Computed properties of SnPt2S2Se4 (Cm)

This crystal was built from ZrPt2S2Se4 (Cm; itself made from PtSe2 by substitution) by replacing Zr by Sn.

HSE06+D3: hybrid DFT (VASP), gave the structure
r2SCAN+D3(BJ): meta-GGA DFT (VASP), relaxed for itself
r2SCAN+rVV10: meta-GGA DFT (VASP), at the HSE06+D3 geometry
TASK: meta-GGA DFT (VASP), at the HSE06+D3 geometry

Computing times, on virtual CPUs of a shared Intel Xeon server
Method | k-points | One run
HSE06+D3 (VASP) | 4×2×4 | 7.5 min on 16 CPUs
r2SCAN+D3(BJ) (VASP) | 8×5×8 | 5.6 min on 2 CPUs
r2SCAN+rVV10 (VASP) | 8×5×8 | 5 min on 4 CPUs
TASK (VASP) | 8×5×8 | 13 min on 4 CPUs
M06-SX (VASP) | 4×3×4 | 7.1 min on 16 CPUs
One run is the wall time to compute the 9-atom cell from scratch, at fixed geometry with those k-points, plus any analysis of its bands, orbitals and charges, which differs between methods. Semilocal runs correct the energies, forces and stresses of HSE06+D3 (VASP) for a coarse k-mesh, and a single run's time leaves them out.

Spin-orbit coupling is left out of the properties listed below, though the crystal holds Pt. The formation energy's elemental references include the S8 molecule. HSE06+D3 (VASP): In tests on layered crystals, this functional mostly had a layer's own lattice within 1%, but put the layers 2 to 3% too far apart. TASK is a meta-GGA for band gaps, whose exchange depends strongly on the kinetic energy density, with LDA correlation. The HSE06+D3 k-mesh is coarse, which can put its gap about 0.1 eV off.

Monoclinic, Cm (No. 8), with a = 19.014 Å, b = 3.682 Å, c = 5.698 Å, β = 90.3°
S 2a (0.8940, 0, 0.757), 2a (0.2153, 0, 0.780)
Se 2a (0.4529, 0, 0.237), 2a (0.7717, 0, 0.265), 2a (0.1102, 0, 0.218), 2a (0.5563, 0, 0.760)
Sn 2a (0.3327, 0, 0.995)
Pt 2a (0.9999, 0, 0.989), 2a (0.6670, 0, 0.998)

Property | HSE06+D3 | r2SCAN+D3(BJ) | r2SCAN+rVV10 | TASK
Band gap (eV) | 1.27 | 0.74 | 0.86 | 1.16
Formation energy (eV/atom) | n/a | −0.488 | n/a | n/a
Volume per atom (Å³) | 22.16 | 22.13 | n/a | n/a

In HSE06+D3 the gap is indirect; the valence edge is mainly Se p and S p. Local-orbital LDA in the program SIESTA disagrees on the band gap, giving 0.00 eV. Rev-vdW-DF2 in the program VASP disagrees on the band gap, giving 0.07 eV.